Ir2Co2SiGe (P4/nmm)

This crystal was modelled from RuCoSi (P4/nmm) by replacing Ru by Ir, then making a 2 + 2 superlattice of Si and Ge (001) planes (on the ordered crystal's own axes).

VASP relaxed the cell in r2SCAN, with PBE PAW potentials (Si, Co, Ge_d, Ir), a 500 eV cutoff, Gaussian smearing of 0.1 eV. A copy was also relaxed with PBEsol (VASP) and the machine-learned potential PET-OMat-S.

Computing times, on virtual CPUs of a shared Intel Xeon server
Method | k-points | One run
r2SCAN (VASP) | 10×10×3 | not given
PBEsol (VASP) | 10×10×3 | not given
PET-OMat-S | n/a | under 1 s on 1 CPU
PBEsol+DMFT (w2dynamics) | 10×10×4 | 12 min on 8 CPUs
One run is the wall time to compute the 12-atom cell from scratch, at fixed geometry with those k-points, plus any analysis of its bands, orbitals and charges, which differs between methods. DMFT's k-points and times are for primitive cells, which can have fewer atoms, and one run covers its bands and all the iterations of its loop.

r2SCAN tends to overstate a metal's moments. Optical values are for the mean permittivity over polarisations, from direct transitions, broadened by 0.1 eV or more, and lack excitons, local fields and phonons. They have a k-mesh of their own (14×14×4), which can leave them a few per cent off. Free electrons have Gaussian fillings of 0.2 eV here, and an assumed damping of 0.1 eV. In tests on known metals, the reflectance of orange or red light was typically 5 points off, but up to 30 in coloured ones such as copper and gold. In tests on known crystals, the index and extinction at 193 nm were typically 0.1 off, and at times 0.6. Bulk Ir2Co2SiGe (2 + 2 superlattice) was computed with parallel spins. At its relaxed geometry under PBEsol, one antiparallel start ends within 15 meV per magnetic atom, so the true order is left open. That test may not hold for r2SCAN, which finds much larger moments.

Tetragonal, P4/nmm (No. 129, origin choice 1), with a = 3.604 Å, c = 11.920 Å
Ge 2c (1/2, 0, 0.3674)
Si 2c (0, 1/2, 0.1249)
Co 2a (0, 0, 0), 2b (0, 0, 1/2)
Ir 2c (1/2, 0, 0.1651), 2c (0, 1/2, 0.3219)

At 0 K, PET-OMat-S finds no imaginary vibration in a supercell of 48 atoms.

Property | r2SCAN | PBEsol | PET-OMat-S
Formation energy (eV/atom) | −0.220 | −0.268 | −0.238
Spin moment per atom (μB) | 0.59 | 0.16 | n/a
Volume per atom (Å³) | 12.90 | 12.55 | 13.08
Reflectance at 589 nm (%) | 54.2 | 47.3 | n/a
Refractive index at 589 nm | 3.61 | 3.35 | n/a
Extinction coefficient at 193 nm | 2.11 | 2.09 | n/a
Bulk modulus (GPa) | n/a | n/a | 222

It has no band gap in r2SCAN, and the states at the Fermi level are mainly Co d and Ir d. Dynamical mean-field theory (PBEsol+DMFT in w2dynamics; U = 7.3 eV and J = 0.88 eV on Co d) describes the paramagnet at 600 K. Such results depend on U and J. The paramagnet is a Fermi liquid. It has a mass enhancement of 1.5 and no large unscreened d moment.